Relaxed structures: Bi3Sb2Se

In Bi3Sb2Se, a fraction x of the Se atoms was replaced by S. Every composition used one cell of 12 atoms with 2 of these sites, and the atoms and the lattice relaxed.

Bi3Sb2Se (C2/m), relaxed in r2SCAN (our DFT code):
{"group": "C2/m", "cell": {"a": 7.733, "b": 13.024, "c": 4.518, "beta": 125.42}, "sites": [["Bi", "2a", 0, 0, 0], ["Bi", "4g", 0, 0.3349, 0], ["Sb", "4h", 0, 0.1703, 0.5], ["Se", "2d", 0, 0.5, 0.5]]}

Bi3Sb2Se (C2/m), relaxed in PBEsol (our DFT code):
{"group": "C2/m", "cell": {"a": 7.672, "b": 12.753, "c": 4.519, "beta": 125.6}, "sites": [["Bi", "2a", 0, 0, 0], ["Bi", "4g", 0, 0.3378, 0], ["Sb", "4h", 0, 0.171, 0.5], ["Se", "2d", 0, 0.5, 0.5]]}

Bi3Sb2Se (C2/m), relaxed in SOGGA (VASP):
{"group": "C2/m", "cell": {"a": 7.666, "b": 12.604, "c": 4.525, "beta": 126.01}, "sites": [["Bi", "2a", 0, 0, 0], ["Bi", "4g", 0, 0.3387, 0], ["Sb", "4h", 0, 0.1714, 0.5], ["Se", "2d", 0, 0.5, 0.5]]}

Bi3Sb2Se (C2/m), relaxed in r2SCAN+rVV10 (our DFT code):
{"group": "C2/m", "cell": {"a": 7.699, "b": 12.922, "c": 4.507, "beta": 125.49}, "sites": [["Bi", "2a", 0, 0, 0], ["Bi", "4g", 0, 0.3356, 0], ["Sb", "4h", 0, 0.1704, 0.5], ["Se", "2d", 0, 0.5, 0.5]]}

Bi3Sb2Se (C2/m), relaxed in HSE06 (our DFT code):
{"group": "C2/m", "cell": {"a": 7.72, "b": 12.843, "c": 4.528, "beta": 125.71}, "sites": [["Bi", "2a", 0, 0, 0], ["Bi", "4g", 0, 0.3356, 0], ["Sb", "4h", 0, 0.1707, 0.5], ["Se", "2d", 0, 0.5, 0.5]]}

Bi6Sb4SeS (C2/m), unstable to distortion according to a learned potential, relaxed in PBEsol (our DFT code):
{"group": "C2/m", "cell": {"a": 7.668, "b": 12.62, "c": 7.683, "beta": 108.03}, "sites": [["Bi", "4i", 0.2435, 0.5, 0.7497], ["Bi", "8j", 0.2447, 0.3422, 0.2452], ["S", "2b", 0, 0.5, 0], ["Sb", "4g", 0, 0.1705, 0], ["Sb", "4h", 0, 0.3248, 0.5], ["Se", "2c", 0, 0, 0.5]]}

Bi6Sb4SeS (C2/m), unstable to distortion according to a learned potential, relaxed in SOGGA (VASP):
{"group": "C2/m", "cell": {"a": 7.646, "b": 12.484, "c": 7.648, "beta": 107.7}, "sites": [["Bi", "4i", 0.2432, 0.5, 0.7492], ["Bi", "8j", 0.2444, 0.343, 0.2449], ["S", "2b", 0, 0.5, 0], ["Sb", "4g", 0, 0.1706, 0], ["Sb", "4h", 0, 0.3241, 0.5], ["Se", "2c", 0, 0, 0.5]]}

Bi6Sb4SeS (C2/m), unstable to distortion according to a learned potential, relaxed in r2SCAN+rVV10 (our DFT code):
{"group": "C2/m", "cell": {"a": 7.694, "b": 12.757, "c": 7.714, "beta": 108.35}, "sites": [["Bi", "4i", 0.244, 0.5, 0.7512], ["Bi", "8j", 0.2458, 0.3395, 0.2463], ["S", "2b", 0, 0.5, 0], ["Sb", "4g", 0, 0.1703, 0], ["Sb", "4h", 0, 0.3262, 0.5], ["Se", "2c", 0, 0, 0.5]]}

Bi6Sb4SeS (C2/m), unstable to distortion according to a learned potential, relaxed in HSE06 (our DFT code):
{"group": "C2/m", "cell": {"a": 7.702, "b": 12.716, "c": 7.713, "beta": 108.24}, "sites": [["Bi", "4i", 0.2438, 0.5, 0.7511], ["Bi", "8j", 0.2458, 0.3396, 0.2462], ["S", "2b", 0, 0.5, 0], ["Sb", "4g", 0, 0.1705, 0], ["Sb", "4h", 0, 0.3259, 0.5], ["Se", "2c", 0, 0, 0.5]]}

Bi3Sb2S (C2/m), relaxed in r2SCAN (our DFT code):
{"group": "C2/m", "cell": {"a": 7.71, "b": 12.719, "c": 4.509, "beta": 125.71}, "sites": [["Bi", "2a", 0, 0, 0], ["Bi", "4g", 0, 0.3427, 0], ["S", "2d", 0, 0.5, 0.5], ["Sb", "4h", 0, 0.1735, 0.5]]}

Bi3Sb2S (C2/m), relaxed in PBEsol (our DFT code):
{"group": "C2/m", "cell": {"a": 7.644, "b": 12.501, "c": 4.496, "beta": 125.97}, "sites": [["Bi", "2a", 0, 0, 0], ["Bi", "4g", 0, 0.3465, 0], ["S", "2d", 0, 0.5, 0.5], ["Sb", "4h", 0, 0.1747, 0.5]]}

Bi3Sb2S (C2/m), relaxed in HSE06 (our DFT code):
{"group": "C2/m", "cell": {"a": 7.678, "b": 12.603, "c": 4.499, "beta": 125.84}, "sites": [["Bi", "2a", 0, 0, 0], ["Bi", "4g", 0, 0.3437, 0], ["S", "2d", 0, 0.5, 0.5], ["Sb", "4h", 0, 0.174, 0.5]]}
